Relaxed structures: IrPdGe2

In IrPdGe2, a fraction x of the Ir atoms was replaced by Pt. Every composition used one cell of 8 atoms with 2 of these sites, and the atoms and the lattice relaxed.

IrPdGe2 (Pmn21), relaxed in PBEsol:
{"group": "Pmn2_1", "cell": {"a": 3.629, "b": 5.543, "c": 6.181}, "sites": [["Ge", "2a", 0, 0.0564, 0.3832], ["Ge", "2a", 0, 0.5655, 0.7163], ["Ir", "2a", 0, 0.2469, 0.9993], ["Pd", "2a", 0, 0.7448, 0.1052]]}

IrPdGe2 (Pmn21), relaxed in HSE06:
{"group": "Pmn2_1", "cell": {"a": 3.617, "b": 5.557, "c": 6.207}, "sites": [["Ge", "2a", 0, 0.0555, 0.3809], ["Ge", "2a", 0, 0.5657, 0.7178], ["Ir", "2a", 0, 0.248, 0.001], ["Pd", "2a", 0, 0.746, 0.1044]]}

IrPtPd2Ge4 (Pm), relaxed in r2SCAN:
{"group": "Pm", "cell": {"a": 5.678, "b": 3.638, "c": 6.195, "beta": 90.14}, "sites": [["Ge", "1a", 0.0502, 0, 0.6102], ["Ge", "1a", 0.5705, 0, 0.2867], ["Ge", "1b", 0.4388, 0.5, 0.7797], ["Ge", "1b", 0.9354, 0.5, 0.1206], ["Ir", "1b", 0.7502, 0.5, 0.5056], ["Pd", "1a", 0.7497, 0, 0.8925], ["Pd", "1b", 0.2531, 0.5, 0.392], ["Pt", "1a", 0.2521, 0, 0.0044]]}

IrPtPd2Ge4 (Pm), relaxed in HSE06:
{"group": "Pm", "cell": {"a": 5.69, "b": 3.599, "c": 6.184, "beta": 90.16}, "sites": [["Ge", "1a", 0.0513, 0, 0.6112], ["Ge", "1a", 0.5717, 0, 0.2858], ["Ge", "1b", 0.4379, 0.5, 0.7784], ["Ge", "1b", 0.9335, 0.5, 0.1224], ["Ir", "1b", 0.7509, 0.5, 0.508], ["Pd", "1a", 0.7493, 0, 0.8914], ["Pd", "1b", 0.2537, 0.5, 0.3896], ["Pt", "1a", 0.2518, 0, 0.005]]}

PtPdGe2 (Pmn21), relaxed in r2SCAN:
{"group": "Pmn2_1", "cell": {"a": 3.655, "b": 5.762, "c": 6.188}, "sites": [["Ge", "2a", 0, 0.0587, 0.3849], ["Ge", "2a", 0, 0.5655, 0.7176], ["Pd", "2a", 0, 0.7479, 0.1079], ["Pt", "2a", 0, 0.2502, 0.9937]]}

PtPdGe2 (Pmn21), relaxed in HSE06:
{"group": "Pmn2_1", "cell": {"a": 3.653, "b": 5.749, "c": 6.148}, "sites": [["Ge", "2a", 0, 0.0602, 0.3861], ["Ge", "2a", 0, 0.5651, 0.7159], ["Pd", "2a", 0, 0.7479, 0.1098], ["Pt", "2a", 0, 0.2495, 0.9923]]}
